Relaxed structures: Ge3Si5

In Ge3Si5, every Ge atom was replaced by C or Sn. Each began in the structure of Ge3Si5, and the atoms and the lattice relaxed within its symmetry.

Sn3Si5 (Pm), relaxed in PBE (VASP):
{"group": "Pm", "cell": {"a": 7.298, "b": 4.084, "c": 13.722, "beta": 90.06}, "sites": [["Si", "1a", 0.3116, 0, 0.0434], ["Si", "1a", 0.3274, 0, 0.2199], ["Si", "1a", 0.3277, 0, 0.5117], ["Si", "1a", 0.6376, 0, 0.4542], ["Si", "1a", 0.654, 0, 0.2799], ["Si", "1b", 0.1699, 0.5, 0.2784], ["Si", "1b", 0.1809, 0.5, 0.7977], ["Si", "1b", 0.1839, 0.5, 0.9755], ["Si", "1b", 0.186, 0.5, 0.4521], ["Si", "1b", 0.835, 0.5, 0.2416], ["Sn", "1a", 0.3155, 0, 0.7062], ["Sn", "1a", 0.643, 0, 0.9831], ["Sn", "1a", 0.6608, 0, 0.7834], ["Sn", "1b", 0.8376, 0.5, 0.5075], ["Sn", "1b", 0.8593, 0.5, 0.0528], ["Sn", "1b", 0.8698, 0.5, 0.7127]]}

Sn3Si5 (Pm), held on the lattice of Ge3Si5, relaxed in PBE (VASP):
{"group": "Pm", "cell": {"a": 6.787, "b": 3.921, "c": 12.944, "beta": 90.0}, "sites": [["Si", "1a", 0.2665, 0, 0.2217], ["Si", "1a", 0.2959, 0, 0.0444], ["Si", "1a", 0.3002, 0, 0.5152], ["Si", "1a", 0.5995, 0, 0.275], ["Si", "1a", 0.6167, 0, 0.4529], ["Si", "1b", 0.109, 0.5, 0.2825], ["Si", "1b", 0.1481, 0.5, 0.4605], ["Si", "1b", 0.2154, 0.5, 0.959], ["Si", "1b", 0.4559, 0.5, 0.8154], ["Si", "1b", 0.7742, 0.5, 0.2346], ["Sn", "1a", 0.252, 0, 0.7119], ["Sn", "1a", 0.6313, 0, 0.9471], ["Sn", "1a", 0.6972, 0, 0.705], ["Sn", "1b", 0.8002, 0.5, 0.5344], ["Sn", "1b", 0.8628, 0.5, 0.0438], ["Sn", "1b", 0.975, 0.5, 0.7967]]}
